Computed properties of ZrTaNbRu3 (P4mm)

ZrTaNbRu3 was built from TiTaNbRu3 (P4mm; itself made from NbRu by substitution) by replacing Ti by Zr.

Method
Structure relaxed by r2SCAN in our DFT code. Relaxed separately: PBEsol (our DFT code).

Computing times, on virtual CPUs of a shared AMD EPYC server
Method | k-points | One run
r2SCAN (our DFT code) | 13×13×4 | 53 s on 1 CPU
PBEsol (our DFT code) | 13×13×4 | 50 s on 1 CPU
OFR2 (VASP) | 13×13×4 | not given
r2SCAN+rVV10 (our DFT code) | 13×13×4 | 51 s on 1 CPU
HSE12 (our DFT code) | 11×11×3 | 2.4 min on 4 CPUs
HSE06 (our DFT code) | 11×11×3 | 1.8 min on 4 CPUs
PBEsol+DMFT (w2dynamics) | 14×14×4 | not given
One run is the wall time to compute the 6-atom cell from scratch, at fixed geometry with those k-points, plus any analysis of its bands, orbitals and charges, which differs between methods. DMFT's k-points and times are for primitive cells, which can have fewer atoms, and one run covers its bands and all the iterations of its loop.

The plasma energy is the unscreened one, from the bands' slopes on the Fermi surface, which was sampled on a fine grid of its own, and not on the k-mesh. It is not the plasmon's energy, which is shifted by transitions between bands. Among metals that have been measured, Drude fits to optical data mostly come within 10% of such values for simple and noble metals. They are up to about 40% lower for transition metals and their compounds, and lower still for strongly correlated ones. The mean over directions is a root mean square. Spin-orbit coupling can matter with Ta: in tests on metals with 5d elements, it lowered the plasma energy by 5% typically and 17% at most. The product ρλ of resistivity and mean free path follows from the Fermi surface alone, which was sampled on a fine grid of its own, and not on the k-mesh. It assumes one mean free path λ for all electrons, and gives neither ρ nor λ by itself. The smaller it is, the less resistivity a thin film's or wire's surfaces add. As a guide to real films it is rough: among metals that have been measured, fits to resistivity against thickness match it for some, and are larger for most, at times tenfold. The mean over directions is a harmonic one. Spin-orbit coupling can matter with Ta: in tests on W and Pt, it raised ρλ by 10 to 25%.

Structure
{"space_group": "P4mm (No. 99)", "abc_angstrom": [3.123, 3.123, 10.043], "angles": [90, 90, 90], "sites": [["Zr", "1a", 0, 0, 0.3339], ["Nb", "1a", 0, 0, 0.6678], ["Ru", "1b", 0.5, 0.5, 0.1477], ["Ru", "1b", 0.5, 0.5, 0.5154], ["Ru", "1b", 0.5, 0.5, 0.8384], ["Ta", "1a", 0, 0, 0.9969]]}

Stability
At 0 K, PBEsol finds an imaginary vibration in a supercell of 192 atoms, which may only come from too few k-points.

Properties
Property | Method and value
Formation energy (eV/atom) | r2SCAN gives −0.428, PBEsol gives −0.360
Volume per atom (Å³) | r2SCAN gives 16.32, PBEsol gives 15.98
Drude plasma energy (mean over directions), in eV | r2SCAN gives 4.60, PBEsol gives 4.82
Resistivity times mean free path, ρλ (mean over directions), in 10⁻¹⁶ Ω m² | r2SCAN gives 9.6, PBEsol gives 9.3

It has no band gap in r2SCAN. It has none in HSE12 or HSE06 either. Dynamical mean-field theory (PBEsol+DMFT in w2dynamics; U = 3 eV and J = 0.48 eV on Nb d; U = 4.7 eV and J = 0.62 eV on Ru d) describes the paramagnet at 600 K. Such results depend on U and J. The paramagnet is a Fermi liquid. It has a mass enhancement of 1.1 and no large unscreened d moment.